Crystal record: K2In2As2O (C2/m)

This crystal was modelled from Rb2In2As2O (C2/m) by replacing Rb by K.

We optimised the atoms and lattice with plane-wave HSE06 in our DFT code, keeping the symmetry. For comparison we relaxed it with r2SCAN (our DFT code) and the machine-learned potential SevenNet-l3i5+D3(BJ).

Computing times, on virtual CPUs of a shared AMD EPYC server
Method | k-points | One run
HSE06 (our DFT code) | 7×7×4 | 55 s on 4 CPUs
r2SCAN (our DFT code) | 7×7×4 | 78 s on 1 CPU
MS2 (VASP) | 7×7×4 | not given
TASK (VASP) | 7×7×4 | not given
SevenNet-l3i5+D3(BJ) | n/a | under 1 s on 1 CPU
One run is the wall time to compute the 7-atom cell from scratch, at fixed geometry with those k-points, plus any analysis of its bands, orbitals and charges, which differs between methods.

Property | Method and value
Band gap (eV) | HSE06 gives 1.43, r2SCAN gives 1.22
Formation energy (eV/atom) | HSE06 gives −0.810, r2SCAN gives −0.918, SevenNet-l3i5+D3(BJ) gives −0.734
Volume per atom (Å³) | HSE06 gives 26.25, r2SCAN gives 25.92, SevenNet-l3i5+D3(BJ) gives 25.00
Bulk modulus (GPa) | SevenNet-l3i5+D3(BJ) gives 24
Harmonic-mean electron mass (m_e) | r2SCAN gives 0.164

In HSE06 the gap is nearly direct. LDA in the program Quantum ESPRESSO disagrees on the band gap, giving 0.56 eV. TASK in the program VASP disagrees on the band gap, giving 2.02 eV.

At 0 K, HSE06 finds no imaginary vibration at the zone centre.

The crystal is monoclinic (C2/m). Its primitive cell in JSON:
{"lattice_angstrom": [[6.4769, -2.1254, 0.0588], [6.4769, 2.1254, 0.0588], [-4.1039, 0.0, 6.6379]], "species": ["O", "As", "As", "K", "K", "In", "In"], "fractional": [[0.0, 0.0, 0.0], [0.1905, 0.1905, 0.7297], [0.8095, 0.8095, 0.2703], [0.4457, 0.4457, 0.6963], [0.5543, 0.5543, 0.3037], [0.1782, 0.1782, 0.0703], [0.8218, 0.8218, 0.9297]]}